Relaxed structures: MnCoCuAl

Films of MnCoCuAl with (110) faces were cut to different thicknesses. Each has the bulk's composition, and bare surfaces. The in-plane lattice was held at the bulk's, and all atoms relaxed.

The (110) surface of MnCoCuAl (P4mm), 4.2 Å film, spin-polarized, not the ground state, relaxed in PBE (Quantum ESPRESSO):
8
Lattice="5.7528 0 0 0 4.1744 0 0 0 15.0873" pbc="T T F"
Al 1.368 0 6.334
Mn 4.394 0 6.511
Co 0.056 2.087 6.644
Cu 2.811 2.087 6.569
Co 0.056 0 8.443
Cu 2.811 0 8.519
Mn 4.394 2.087 8.576
Al 1.368 2.087 8.754

The (110) surface of MnCoCuAl (P4mm), 6.3 Å film, spin-polarized, not the ground state, relaxed in PBE (Quantum ESPRESSO):
12
Lattice="5.7528 0 0 0 4.1744 0 0 0 17.1746" pbc="T T F"
Al 1.363 0 6.398
Mn 4.389 0 6.477
Cu 2.834 2.087 6.53
Co 0.033 2.087 6.61
Co 0 0 8.587
Cu 2.867 0 8.587
Al 1.381 2.087 8.587
Mn 4.4 2.087 8.587
Co 0.033 2.087 10.564
Cu 2.834 2.087 10.645
Mn 4.389 0 10.697
Al 1.363 0 10.776

The (110) surface of MnCoCuAl (P4mm), 8.3 Å film, spin-polarized, not the ground state, relaxed in PBE (Quantum ESPRESSO):
16
Lattice="5.7528 0 0 0 4.1744 0 0 0 19.2618" pbc="T T F"
Al 1.37 0 6.383
Mn 4.4 0 6.44
Cu 2.816 2.087 6.542
Co 0.053 2.087 6.639
Cu 2.877 0 8.525
Co 5.737 0 8.584
Al 1.374 2.087 8.643
Mn 4.384 2.087 8.574
Al 1.374 0 10.619
Mn 4.384 0 10.688
Cu 2.877 2.087 10.737
Co 5.737 2.087 10.678
Co 0.053 0 12.622
Cu 2.816 0 12.72
Mn 4.4 2.087 12.822
Al 1.37 2.087 12.879
